Relaxed structures: CdTiCl6

Sheets with different numbers of (001) layers were taken from layered CdTiCl6, stacked as in the bulk. Indices refer to the conventional cell of the ordered crystal (C2). Each sheet stands free in vacuum, and its atoms and in-plane lattice relaxed.

A sheet of CdTiCl6 (C2), 1 layer, relaxed in PBE+D3(BJ) (VASP):
8
Lattice="6.3999 -0.0042 0 -3.1965 5.5444 0 0 0 15.8413" pbc="T T F"
Cl 2.577 0.708 6.522
Cl -0.672 2.956 6.522
Cl 2.899 4.646 6.522
Cd 4.801 0.92 7.921
Ti -1.597 4.62 7.921
Cl 0.623 0.71 9.32
Cl 3.875 2.953 9.32
Cl 0.306 4.648 9.32

A sheet of CdTiCl6 (C2), 2 layers, relaxed in PBE+D3(BJ) (VASP):
16
Lattice="6.3876 -0.0014 0 -3.1879 5.5352 0 0 0 21.6273" pbc="T T F"
Cl 2.585 0.708 6.495
Cl -0.665 2.943 6.492
Cl 2.897 4.662 6.472
Cd 4.795 0.909 7.925
Ti -1.593 4.606 7.873
Cl 3.827 2.951 9.249
Cl 0.63 0.707 9.294
Cl 0.301 4.614 9.295
Cl 4.653 1.092 12.332
Cl 1.816 2.757 12.333
Cl -1.723 4.402 12.378
Cd 0.53 4.581 13.702
Ti 3.715 2.736 13.754
Cl 2.79 1.062 15.132
Cl -0.769 2.764 15.136
Cl 2.719 4.353 15.155
